Relaxed structures: NiSi

Hydrostatic pressure was applied to NiSi. The atoms and the lattice relaxed at each pressure.

NiSi (Pnma), at 15 GPa, relaxed in PBEsol:
{"group": "Pnma", "cell": {"a": 4.982, "b": 3.324, "c": 5.311}, "sites": [["Ni", "4c", 0.0128, 0.25, 0.8169], ["Si", "4c", 0.1747, 0.25, 0.4081]]}

NiSi (Pnma), at 20 GPa, relaxed in PBEsol:
{"group": "Pnma", "cell": {"a": 4.942, "b": 3.322, "c": 5.251}, "sites": [["Ni", "4c", 0.0139, 0.25, 0.8179], ["Si", "4c", 0.1735, 0.25, 0.4061]]}
